Monoclinic Ga3AlSbAs3 from first principles

This crystal was derived from In3AlPAs3 (Pm; itself made from In4PAs3 by substitution) by replacing In by Ga, then replacing P by Sb.

PBEsol: plane-wave DFT (Quantum ESPRESSO), gave the structure
HSE06@PBE: hybrid DFT (GPAW), at the PBEsol geometry
SevenNet-0: machine-learned potential, relaxed for itself
MS2: meta-GGA DFT (VASP), at the PBEsol geometry

Computing times, on virtual CPUs of a shared server
Method | k-points | One run
PBEsol (Quantum ESPRESSO) | 6×9×4 | 3.4 min on 8 CPUs
MS2 (VASP) | 6×9×4 | not given
HSE06@PBE (GPAW) | 4×5×3 | not given
SevenNet-0 | n/a | under 1 s on 1 CPU
One run is the wall time to compute the 8-atom cell from scratch, at fixed geometry with those k-points, plus any analysis of its bands, orbitals and charges, which differs between methods.

The HSE06@PBE k-mesh misses a band edge, which was reached by a step of 0.34 eV along the PBEsol bands.

data_Ga3AlSbAs3
_symmetry_space_group_name_H-M 'Pm'
_symmetry_Int_Tables_number 6
_cell_length_a 5.773
_cell_length_b 4.089
_cell_length_c 8.181
_cell_angle_alpha 90
_cell_angle_beta 90.07
_cell_angle_gamma 90
loop_
_atom_site_label
_atom_site_fract_x
_atom_site_fract_y
_atom_site_fract_z
Al1 0.9893 0 0.7638
Sb1 0.2501 0 0.5
As1 0.749 0.5 0.7579
As2 0.2499 0 0.9998
As3 0.751 0.5 0.2421
Ga1 0.4917 0.5 0.0006
Ga2 0.9927 0 0.237
Ga3 0.5263 0.5 0.4989

Al has 3 As at 2.45 to 2.47 and 1 Sb at 2.63 Å.

At 0 K, SevenNet-0 finds no imaginary vibration in a supercell of 32 atoms.

Property | Method and value
Band gap (eV) | PBEsol gives 0.29, HSE06@PBE gives 0.99, MS2 gives 0.66
Formation energy (eV/atom) | PBEsol gives −0.269, SevenNet-0 gives −0.321
Volume per atom (Å³) | PBEsol gives 24.14, SevenNet-0 gives 25.12
Bulk modulus (GPa) | SevenNet-0 gives 53

The PBEsol gap is so narrow that the bands may be crossed or inverted.